Hexagonal CdHgSbF from first principles

This crystal was modelled from CdHgAsCl (P3m1; itself made from CdS by substitution) by replacing Cl by F, then replacing As by Sb.

Method
We optimised the atoms and lattice with plane-wave PBE+D3(BJ) in VASP, keeping the symmetry.

Computing times, on virtual CPUs of a shared server
Method | k-points | One run
PBE+D3(BJ) (VASP) | 10×10×8 | 1.8 min on 1 CPU
revTPSS (VASP) | 10×10×8 | 7.7 min on 1 CPU
One run is the wall time to compute the 4-atom cell from scratch, at fixed geometry with those k-points, plus any analysis of its bands, orbitals and charges, which differs between methods.

A machine-learned potential finds that this structure, once disturbed, distorts and gains at least 123 meV per atom. The density of states is a broadened average over interpolated bands, and can be 20% or more from the value at the Fermi level itself. The Fermi velocity is from interpolated bands, which at times puts it 10 to 20% too low.

Structure
data_CdHgSbF
_symmetry_space_group_name_H-M 'P-6m2'
_symmetry_Int_Tables_number 187
_cell_length_a 4.683
_cell_length_b 4.683
_cell_length_c 5.652
_cell_angle_alpha 90
_cell_angle_beta 90
_cell_angle_gamma 120
loop_
_atom_site_label
_atom_site_fract_x
_atom_site_fract_y
_atom_site_fract_z
F1 0 0 0.5
Sb1 0.6667 0.3333 0
Cd1 0.6667 0.3333 0.5
Hg1 0 0 0

Properties
Method | Formation energy (eV/atom) | Volume per atom (Å³) | Density of states at E_F (states/eV per atom) | Mean Fermi velocity (10⁵ m/s)
PBE+D3(BJ) | −0.555 | 26.83 | 0.19 | 6.0

It has no band gap in PBE+D3(BJ).